Relaxed structures: CoPtPdNi

Films of CoPtPdNi with (110) faces were cut to different thicknesses. Each has the bulk's composition, and bare surfaces. The in-plane lattice was held at the bulk's, and all atoms relaxed.

The (110) surface of CoPtPdNi (P4mm), 3.8 Å film, spin-polarized, relaxed in PBEsol (VASP):
8
Lattice="7.2175 0 0 0 3.7605 0 0 0 14.8799" pbc="T T F"
Pt 1.827 0 6.498
Pd 5.396 0 6.471
Ni 3.595 1.88 6.621
Co 0.009 1.88 6.698
Co 0.009 0 8.182
Ni 3.595 0 8.258
Pt 1.827 1.88 8.382
Pd 5.396 1.88 8.408

The (110) surface of CoPtPdNi (P4mm), 5.6 Å film, spin-polarized, relaxed in PBEsol (VASP):
12
Lattice="7.2175 0 0 0 3.7605 0 0 0 16.7599" pbc="T T F"
Pt 1.794 0 6.519
Pd 5.421 0 6.478
Co 0.029 1.88 6.6
Ni 3.583 1.88 6.618
Ni 3.63 0 8.38
Co 7.194 0 8.38
Pt 1.786 1.88 8.38
Pd 5.431 1.88 8.38
Ni 3.583 1.88 10.141
Pt 1.794 0 10.241
Co 0.029 1.88 10.16
Pd 5.421 0 10.282

The (110) surface of CoPtPdNi (P4mm), 7.5 Å film, spin-polarized, relaxed in PBEsol (VASP):
16
Lattice="7.2175 0 0 0 3.7605 0 0 0 18.6398" pbc="T T F"
Pt 1.84 0 6.525
Pd 5.378 0 6.464
Co 0.018 1.88 6.631
Ni 3.586 1.88 6.638
Co 7.2 0 8.255
Ni 3.63 0 8.389
Pt 1.779 1.88 8.4
Pd 5.439 1.88 8.38
Pt 1.779 0 10.24
Pd 5.439 0 10.26
Ni 3.63 1.88 10.25
Co 7.2 1.88 10.385
Co 0.018 0 12.009
Ni 3.586 0 12.002
Pt 1.84 1.88 12.115
Pd 5.378 1.88 12.176
